Relaxed structures: W2MoS3Se3

Sheets with different numbers of layers were taken from layered W2MoS3Se3, stacked as in the bulk. Each sheet stands free in vacuum, and its atoms and in-plane lattice relaxed.

W2MoS3Se3 (Cm), relaxed in PBE+D3(BJ) (GPAW):
{"group": "Cm", "cell": {"a": 12.592, "b": 3.22, "c": 9.642, "beta": 121.18}, "sites": [["Mo", "2a", 0.165, 0.5, 0.3307], ["S", "2a", 0.0008, 0, 0.2539], ["S", "2a", 0.1677, 0.5, 0.582], ["S", "2a", 0.2215, 0, 0.1938], ["Se", "2a", 0.0644, 0.5, 0.8589], ["Se", "2a", 0.3241, 0, 0.9221], ["Se", "2a", 0.3978, 0.5, 0.5199], ["W", "2a", 0.002, 0, 0.0062], ["W", "2a", 0.3315, 0, 0.6638]]}

A sheet of W2MoS3Se3 (Cm), 2 layers, relaxed in PBE+D3(BJ) (GPAW):
18
Lattice="3.2203 0 0 -1.6102 8.3505 0 0 0 22.6494" pbc="T T F"
Se 0 7.421 6.475
S 0 1.884 6.628
S 1.61 4.615 6.663
W 0 0.049 8.172
Mo 1.61 2.762 8.199
W 0 5.543 8.193
S 0 1.857 9.747
Se 1.61 4.615 9.917
Se 0 7.443 9.867
Se 0 0.059 12.737
S 1.61 2.854 12.869
S 0 5.607 12.913
W 1.61 1.03 14.428
Mo 0 3.743 14.435
W 1.61 6.53 14.446
S 1.61 2.843 15.987
Se 0 0.081 16.133
Se 0 5.59 16.163
